RuCuGaAl (F-43m)

RuCuGaAl was derived from RuPdGaAl (F-43m) by replacing Pd by Cu.

Method
Structure relaxed by r2SCAN in our DFT code. Relaxed separately: the hybrid HSE06 (our DFT code).

Computing times, on virtual CPUs of a shared AMD EPYC server
Method | k-points | One run
r2SCAN (our DFT code) | 11×11×11 | 24 s on 1 CPU
OFR2 (VASP) | 11×11×11 | not given
r2SCAN+D3(BJ)-ATM (our DFT code) | 11×11×11 | 12 s on 1 CPU
HSE03 (our DFT code) | 9×9×9 | 29 s on 4 CPUs
HSE06 (our DFT code) | 9×9×9 | 22 s on 4 CPUs
One run is the wall time to compute the 4-atom cell from scratch, at fixed geometry with those k-points, plus any analysis of its bands, orbitals and charges, which differs between methods.

The plasma energy is the unscreened one, from the bands' slopes on the Fermi surface, which was sampled on a fine grid of its own, and not on the k-mesh. It is not the plasmon's energy, which is shifted by transitions between bands. Among metals that have been measured, Drude fits to optical data mostly come within 10% of such values for simple and noble metals. They are up to about 40% lower for transition metals and their compounds, and lower still for strongly correlated ones. The product ρλ of resistivity and mean free path follows from the Fermi surface alone, which was sampled on a fine grid of its own, and not on the k-mesh. It assumes one mean free path λ for all electrons, and gives neither ρ nor λ by itself. The smaller it is, the less resistivity a thin film's or wire's surfaces add. As a guide to real films it is rough: among metals that have been measured, fits to resistivity against thickness match it for some, and are larger for most, at times tenfold. HSE06 tends to make a metal's bands too wide and its moments too large, so a GGA is often nearer to measurement.

Properties
Formation energy (eV/atom): r2SCAN gives −0.304, HSE06 gives −0.365
Volume per atom (Å³): r2SCAN gives 13.20, HSE06 gives 13.26
Drude plasma energy (mean over directions), in eV: r2SCAN gives 6.56
Resistivity times mean free path, ρλ (mean over directions), in 10⁻¹⁶ Ω m²: r2SCAN gives 8.84

It has no band gap in r2SCAN. It has none in HSE03 or HSE06 either.

Stability
At 0 K, PBEsol in our DFT code finds an imaginary vibration in a supercell of 256 atoms, which may only come from too few k-points, though HSE06 finds no imaginary vibration at the zone centre.

Structure
The crystal is cubic (F-43m). Its primitive cell in extended XYZ format, in Å:
4
Lattice="0 2.9776 2.9776 2.9776 0 2.9776 2.9776 2.9776 0" pbc="T T T"
Al 1.489 1.489 1.489
Ga 4.466 4.466 4.466
Ru 0 0 0
Cu 2.978 2.978 2.978